Relaxed structures: Fe3Ni4

Biaxial strain was applied to Fe3Ni4 in the (100) plane. Positive strain is tensile. Indices refer to the conventional cell of the ordered crystal (C2/m). On the cubic axes of the simpler crystal in which Fe and Ni aren't told apart, (100) is of the type {211}. The atoms and the rest of the lattice relaxed, so that the only stress is the imposed one.

Fe3Ni4 (C2/m), -1% biaxial strain in the (100) plane, spin-polarized, relaxed in PBE:
{"group": "C2/m", "cell": {"a": 10.925, "b": 2.502, "c": 6.124, "beta": 110.69}, "sites": [["Fe", "2d", 0, 0.5, 0.5], ["Fe", "4i", 0.2209, 0, 0.6512], ["Ni", "4i", 0.0678, 0, 0.2118], ["Ni", "4i", 0.143, 0.5, 0.9261]]}

Fe3Ni4 (C2/m), -2% biaxial strain in the (100) plane, spin-polarized, relaxed in PBE:
{"group": "C2/m", "cell": {"a": 11.051, "b": 2.476, "c": 6.063, "beta": 110.97}, "sites": [["Fe", "2d", 0, 0.5, 0.5], ["Fe", "4i", 0.2209, 0, 0.6513], ["Ni", "4i", 0.0679, 0, 0.2122], ["Ni", "4i", 0.1428, 0.5, 0.9261]]}

Fe3Ni4 (C2/m), -3% biaxial strain in the (100) plane, spin-polarized, relaxed in PBE:
{"group": "C2/m", "cell": {"a": 11.178, "b": 2.451, "c": 6.001, "beta": 111.22}, "sites": [["Fe", "2d", 0, 0.5, 0.5], ["Fe", "4i", 0.2208, 0, 0.6513], ["Ni", "4i", 0.0681, 0, 0.2127], ["Ni", "4i", 0.1425, 0.5, 0.9261]]}

Fe3Ni4 (C2/m), -3% biaxial strain in the (100) plane, other dimensions held, spin-polarized, relaxed in PBE:
{"group": "C2/m", "cell": {"a": 10.754, "b": 2.451, "c": 6.0, "beta": 109.76}, "sites": [["Fe", "2d", 0, 0.5, 0.5], ["Fe", "4i", 0.2207, 0, 0.6509], ["Ni", "4i", 0.0679, 0, 0.2117], ["Ni", "4i", 0.1431, 0.5, 0.9266]]}
